Trigonal LaAuPdIn from first principles

This crystal was modelled from LaPtPdIn (R3m) by replacing Pt by Au.

Method
We optimised the atoms and lattice with plane-wave r2SCAN in our DFT code, keeping the symmetry. For comparison we relaxed it with PBEsol (our DFT code).

Computing times, on virtual CPUs of a shared AMD EPYC server
Method | k-points | One run
r2SCAN (our DFT code) | 9×9×9 | 60 s on 1 CPU
PBEsol (our DFT code) | 9×9×9 | 37 s on 1 CPU
mBEEF (VASP) | 9×9×9 | not given
LAK (VASP) | 9×9×9 | not given
HSE06 (our DFT code) | 7×7×7 | 66 s on 4 CPUs
One run is the wall time to compute the 4-atom cell from scratch, at fixed geometry with those k-points, plus any analysis of its bands, orbitals and charges, which differs between methods.

The plasma energy is the unscreened one, from the bands' slopes on the Fermi surface, which was sampled on a fine grid of its own, and not on the k-mesh. It is not the plasmon's energy, which is shifted by transitions between bands. Among metals that have been measured, Drude fits to optical data mostly come within 10% of such values for simple and noble metals. They are up to about 40% lower for transition metals and their compounds, and lower still for strongly correlated ones. The mean over directions is a root mean square, and can be far from the value in any one direction: here the values in the basal plane and along c differ by a factor of up to 1.5. Spin-orbit coupling can matter with Au: in tests on metals with 5d elements, it lowered the plasma energy by 5% typically and 17% at most. The resistivity is only the part that phonons cause in a perfect, ordered crystal, by the Boltzmann equation with harmonic phonons and no thermal expansion. In tests, half of 74 compounds measured 1.1 to 2 times r2SCAN's value, or 1.2 to 2.1 times PBEsol's, in part from their defects. A quarter measured more, carbides often several times as much, and a few about a third less than was computed. Spin-orbit coupling is left out, and can matter with Au: in tests with Ta, W, Re, Ir and Pt, leaving it out put the resistivity 4 to 36% low. The mean over directions is the inverse of the mean conductivity, and is near a polycrystal's value.

Structure
The crystal is trigonal (R3m). Its primitive cell in extended XYZ format, in Å:
4
Lattice="2.3755 1.3715 4.7446 -2.3755 1.3715 4.7446 0 -2.743 4.7446" pbc="T T T"
Pd 0 0 11.314
In 0 0 6.89
La 0 0 0.029
Au 0 0 3.173

Properties
Property | Method and value
Formation energy (eV/atom) | r2SCAN gives −0.794, PBEsol gives −0.710
Volume per atom (Å³) | r2SCAN gives 23.19, PBEsol gives 22.32
Resistivity from phonons at 300 K (mean over directions), in μΩ cm | r2SCAN gives 34.7, PBEsol gives 32.7
Drude plasma energy (mean over directions), in eV | r2SCAN gives 5.05, PBEsol gives 5.10

It has no band gap in r2SCAN. It has none in HSE06 either.

Stability
At 0 K, r2SCAN finds no imaginary vibration in a supercell of 256 atoms.